Computed properties of Pd5In (P-6m2)

This crystal was modelled from Ag5In (P-6m2; itself made from Ag by substitution) by replacing Ag by Pd.

Structure relaxed by r2SCAN in a DFT program. Relaxed separately: the hybrid HSE06.

Computing times, on virtual CPUs of a shared Intel Xeon server
Method | k-points | One run
r2SCAN | 16×16×3 | 2.7 min on 1 CPU
r2SCAN+SOC | 16×16×3 | 2.9 min on 2 CPUs
HSE06 | 13×13×3 | 2.1 min on 8 CPUs
One run is the wall time to compute the 6-atom cell from scratch, at fixed geometry with those k-points, plus any analysis of its bands, orbitals and charges, which differs between methods.

The plasma energy is the unscreened one, from the bands' slopes on the Fermi surface, which was sampled on a fine grid of its own, and not on the k-mesh. It is not the plasmon's energy, which is shifted by transitions between bands. Among metals that have been measured, Drude fits to optical data mostly come within 10% of such values for simple and noble metals. They are up to about 40% lower for transition metals and their compounds, and lower still for strongly correlated ones. The mean over directions is a root mean square. The resistivity is only the part that phonons cause in a perfect, ordered crystal, by the Boltzmann equation with harmonic phonons and no thermal expansion. In tests, half of 74 compounds measured 1.1 to 2 times r2SCAN's value, or 1.2 to 2.1 times PBEsol's, in part from their defects. A quarter measured more, carbides often several times as much, and a few about a third less than was computed. The mean over directions is the inverse of the mean conductivity, and is near a polycrystal's value. HSE06 tends to make a metal's bands too wide and its moments too large, so a GGA is often nearer to measurement.

Hexagonal, P-6m2 (No. 187), with a = 2.910 Å, c = 13.088 Å
Pd 2i (2/3, 1/3, 0.1652), 1a (0, 0, 0), 2g (0, 0, 0.3356)
In 1f (2/3, 1/3, 1/2)

Formation energy (eV/atom): r2SCAN gives −0.066, HSE06 gives −0.132
Volume per atom (Å³): r2SCAN gives 16.00, HSE06 gives 16.09
Resistivity from phonons at 300 K (mean over directions), in μΩ cm: r2SCAN gives 34.9
Drude plasma energy (mean over directions), in eV: r2SCAN gives 3.80

It has no band gap in r2SCAN, and the states at the Fermi level are mainly Pd d. It has none in HSE06 either.

At 0 K, r2SCAN finds no imaginary vibration in a supercell of 300 atoms.